Relaxed structures: NaYSSe

In NaYSSe, every Na atom was replaced by Li, K or Ag. Each began in the structure of NaYSSe, and the atoms and the lattice relaxed within its symmetry.

NaYSSe (R3m), relaxed in PBEsol+D3(BJ)+SOC (our DFT code):
{"group": "R3m", "cell": {"a": 3.96, "c": 19.723}, "sites": [["Na", "3a", 0, 0, 0.9988], ["S", "3a", 0, 0, 0.2457], ["Se", "3a", 0, 0, 0.7558], ["Y", "3a", 0, 0, 0.5053]]}

NaYSSe (R3m), relaxed in TPSS (VASP):
{"group": "R3m", "cell": {"a": 4.056, "c": 20.493}, "sites": [["Na", "3a", 0, 0, 0.9988], ["S", "3a", 0, 0, 0.2436], ["Se", "3a", 0, 0, 0.758], ["Y", "3a", 0, 0, 0.5052]]}

NaYSSe (R3m), relaxed in HISS (our DFT code):
{"group": "R3m", "cell": {"a": 4.044, "c": 20.387}, "sites": [["Na", "3a", 0, 0, 0.9993], ["S", "3a", 0, 0, 0.2432], ["Se", "3a", 0, 0, 0.7582], ["Y", "3a", 0, 0, 0.505]]}

LiYSSe (R3m), relaxed in HSE06 (our DFT code):
{"group": "R3m", "cell": {"a": 3.976, "c": 18.939}, "sites": [["Li", "3a", 0, 0, 0.0011], ["S", "3a", 0, 0, 0.2499], ["Se", "3a", 0, 0, 0.7494], ["Y", "3a", 0, 0, 0.5052]]}

LiYSSe (R3m), relaxed in PBEsol+D3(BJ)+SOC (our DFT code):
{"group": "R3m", "cell": {"a": 3.885, "c": 18.232}, "sites": [["Li", "3a", 0, 0, 0.0007], ["S", "3a", 0, 0, 0.7464], ["Se", "3a", 0, 0, 0.253], ["Y", "3a", 0, 0, 0.4943]]}

LiYSSe (R3m), relaxed in TPSS (VASP):
{"group": "R3m", "cell": {"a": 3.971, "c": 18.817}, "sites": [["Li", "3a", 0, 0, 0.998], ["S", "3a", 0, 0, 0.2525], ["Se", "3a", 0, 0, 0.7493], ["Y", "3a", 0, 0, 0.5058]]}

LiYSSe (R3m), relaxed in HISS (our DFT code):
{"group": "R3m", "cell": {"a": 3.976, "c": 18.923}, "sites": [["Li", "3a", 0, 0, 0.001], ["S", "3a", 0, 0, 0.2497], ["Se", "3a", 0, 0, 0.7497], ["Y", "3a", 0, 0, 0.5052]]}

KYSSe (R3m), relaxed in HSE06 (our DFT code):
{"group": "R3m", "cell": {"a": 4.114, "c": 22.48}, "sites": [["K", "3a", 0, 0, 0.0007], ["S", "3a", 0, 0, 0.7648], ["Se", "3a", 0, 0, 0.2336], ["Y", "3a", 0, 0, 0.4953]]}

KYSSe (R3m), relaxed in PBEsol+D3(BJ)+SOC (our DFT code):
{"group": "R3m", "cell": {"a": 4.013, "c": 21.818}, "sites": [["K", "3a", 0, 0, 0.9991], ["S", "3a", 0, 0, 0.2373], ["Se", "3a", 0, 0, 0.7644], ["Y", "3a", 0, 0, 0.5049]]}

KYSSe (R3m), relaxed in TPSS (VASP):
{"group": "R3m", "cell": {"a": 4.123, "c": 22.626}, "sites": [["K", "3a", 0, 0, 0.0007], ["S", "3a", 0, 0, 0.7648], ["Se", "3a", 0, 0, 0.2336], ["Y", "3a", 0, 0, 0.4953]]}

KYSSe (R3m), relaxed in HISS (our DFT code):
{"group": "R3m", "cell": {"a": 4.109, "c": 22.417}, "sites": [["K", "3a", 0, 0, 0.9993], ["S", "3a", 0, 0, 0.2353], ["Se", "3a", 0, 0, 0.7664], ["Y", "3a", 0, 0, 0.5047]]}

AgYSSe (R3m), unstable to distortion according to a learned potential, relaxed in PBEsol (VASP):
{"group": "R3m", "cell": {"a": 4.044, "c": 18.266}, "sites": [["Ag", "3a", 0, 0, 0.9929], ["S", "3a", 0, 0, 0.2521], ["Se", "3a", 0, 0, 0.7523], ["Y", "3a", 0, 0, 0.5083]]}

AgYSSe (R3m), unstable to distortion according to a learned potential, relaxed in r2SCAN (our DFT code):
{"group": "R3m", "cell": {"a": 4.076, "c": 18.959}, "sites": [["Ag", "3a", 0, 0, 0.0031], ["S", "3a", 0, 0, 0.7513], ["Se", "3a", 0, 0, 0.2467], ["Y", "3a", 0, 0, 0.4933]]}

AgYSSe (R3m), unstable to distortion according to a learned potential, relaxed in PBEsol+D3(BJ)+SOC (our DFT code):
{"group": "R3m", "cell": {"a": 4.009, "c": 17.84}, "sites": [["Ag", "3a", 0, 0, 0.9924], ["S", "3a", 0, 0, 0.2531], ["Se", "3a", 0, 0, 0.7514], ["Y", "3a", 0, 0, 0.5087]]}

AgYSSe (R3m), unstable to distortion according to a learned potential, relaxed in TPSS (VASP):
{"group": "R3m", "cell": {"a": 4.093, "c": 18.732}, "sites": [["Ag", "3a", 0, 0, 0.0044], ["S", "3a", 0, 0, 0.7504], ["Se", "3a", 0, 0, 0.247], ["Y", "3a", 0, 0, 0.4926]]}

AgYSSe (R3m), unstable to distortion according to a learned potential, relaxed in HISS (our DFT code):
{"group": "R3m", "cell": {"a": 4.064, "c": 19.217}, "sites": [["Ag", "3a", 0, 0, 0.0008], ["S", "3a", 0, 0, 0.7536], ["Se", "3a", 0, 0, 0.2459], ["Y", "3a", 0, 0, 0.494]]}

AgYSSe (R3m), unstable to distortion according to a learned potential, relaxed in LDA (SIESTA):
{"group": "R3m", "cell": {"a": 4.023, "c": 18.104}, "sites": [["Ag", "3a", 0, 0, 0.0082], ["S", "3a", 0, 0, 0.7474], ["Se", "3a", 0, 0, 0.2475], ["Y", "3a", 0, 0, 0.4914]]}

AgYSSe (R3m), held on the lattice of NaYSSe, relaxed in HSE06 (our DFT code):
{"group": "R3m", "cell": {"a": 4.046, "c": 20.426}, "sites": [["Ag", "3a", 0, 0, 0.9985], ["S", "3a", 0, 0, 0.7565], ["Se", "3a", 0, 0, 0.2447], ["Y", "3a", 0, 0, 0.4947]]}

AgYSSe (R3m), held on the lattice of NaYSSe, relaxed in PBEsol (VASP):
{"group": "R3m", "cell": {"a": 4.009, "c": 20.249}, "sites": [["Ag", "3a", 0, 0, 0.9933], ["S", "3a", 0, 0, 0.249], ["Se", "3a", 0, 0, 0.7562], ["Y", "3a", 0, 0, 0.5072]]}

AgYSSe (R3m), held on the lattice of NaYSSe, relaxed in r2SCAN (our DFT code):
{"group": "R3m", "cell": {"a": 4.052, "c": 20.335}, "sites": [["Ag", "3a", 0, 0, 0.999], ["S", "3a", 0, 0, 0.2455], ["Se", "3a", 0, 0, 0.7553], ["Y", "3a", 0, 0, 0.5058]]}

AgYSSe (R3m), held on the lattice of NaYSSe, relaxed in PBEsol+D3(BJ)+SOC (our DFT code):
{"group": "R3m", "cell": {"a": 3.96, "c": 19.734}, "sites": [["Ag", "3a", 0, 0, 0.9936], ["S", "3a", 0, 0, 0.2504], ["Se", "3a", 0, 0, 0.7543], ["Y", "3a", 0, 0, 0.5074]]}

AgYSSe (R3m), held on the lattice of NaYSSe, relaxed in TPSS (VASP):
{"group": "R3m", "cell": {"a": 4.056, "c": 20.491}, "sites": [["Ag", "3a", 0, 0, 0.9986], ["S", "3a", 0, 0, 0.2454], ["Se", "3a", 0, 0, 0.7555], ["Y", "3a", 0, 0, 0.506]]}

AgYSSe (R3m), held on the lattice of NaYSSe, relaxed in HISS (our DFT code):
{"group": "R3m", "cell": {"a": 4.044, "c": 20.387}, "sites": [["Ag", "3a", 0, 0, 0.0012], ["S", "3a", 0, 0, 0.2435], ["Se", "3a", 0, 0, 0.7557], ["Y", "3a", 0, 0, 0.5053]]}
